Relaxed structures: TaMo2

Films of TaMo2 with (110) faces were cut to different thicknesses. Each has the bulk's composition, and bare surfaces. Indices refer to the conventional cell of the ordered crystal (Fmmm). On the cubic axes of the simpler crystal in which Mo and Ta aren't told apart, (110) is of the type {211}. The in-plane lattice was held at the bulk's, and all atoms relaxed.

The (110) surface of TaMo2 (Fmmm), 3.9 Å film, relaxed in PBE (Quantum ESPRESSO):
9
Lattice="13.4612 0 0 0 2.8008 0 0 0 15.6287" pbc="T T F"
Ta 0 0.852 6.598
Mo 4.419 0.784 6.715
Mo 9.042 0.784 6.715
Mo 2.202 1.832 7.814
Ta 6.731 1.832 7.814
Mo 11.26 1.832 7.814
Mo 4.419 0.08 8.913
Mo 9.042 0.08 8.913
Ta 0 0.011 9.031

The (110) surface of TaMo2 (Fmmm), 5.3 Å film, relaxed in PBE (Quantum ESPRESSO):
12
Lattice="13.4612 0 0 0 2.8008 0 0 0 16.9431" pbc="T T F"
Ta 0 0.739 6.69
Mo 4.354 0.75 6.678
Mo 9.108 0.75 6.678
Ta 6.731 1.841 7.669
Mo 2.222 1.739 7.912
Mo 11.24 1.739 7.912
Mo 4.509 0.041 9.031
Mo 8.952 0.041 9.031
Ta 0 2.739 9.274
Mo 2.377 1.029 10.265
Ta 6.731 1.041 10.254
Mo 11.084 1.029 10.265

The (110) surface of TaMo2 (Fmmm), 6.6 Å film, relaxed in PBE (Quantum ESPRESSO):
15
Lattice="13.4612 0 0 0 2.8008 0 0 0 18.2575" pbc="T T F"
Ta 0 0.83 6.593
Mo 4.394 0.85 6.687
Mo 9.068 0.85 6.687
Mo 2.27 1.775 7.837
Mo 11.191 1.775 7.837
Ta 6.731 1.853 7.776
Ta 0 2.748 9.129
Mo 4.472 2.748 9.129
Mo 8.989 2.748 9.129
Mo 2.27 0.921 10.42
Mo 11.191 0.921 10.42
Ta 6.731 0.843 10.481
Mo 4.394 1.846 11.57
Mo 9.068 1.846 11.57
Ta 0 1.866 11.664
